Relaxed structures: BaHfO2

In BaHfO2, every O atom was replaced by C, N, S or Se. Each began in the structure of BaHfO2, and the atoms and the lattice relaxed within its symmetry.

BaHfO2 (R3m), unstable to distortion according to a learned potential, relaxed in PBEsol (VASP):
{"group": "R3m", "cell": {"a": 3.653, "c": 20.427}, "sites": [["Ba", "3a", 0, 0, 0.998], ["Hf", "3a", 0, 0, 0.4964], ["O", "3a", 0, 0, 0.1644], ["O", "3a", 0, 0, 0.5913]]}

BaHfN2 (R3m), held on the lattice of BaHfO2, relaxed in PBEsol (VASP):
{"group": "R3m", "cell": {"a": 3.653, "c": 20.427}, "sites": [["Ba", "3a", 0, 0, 0.9987], ["Hf", "3a", 0, 0, 0.5055], ["N", "3a", 0, 0, 0.1456], ["N", "3a", 0, 0, 0.6002]]}
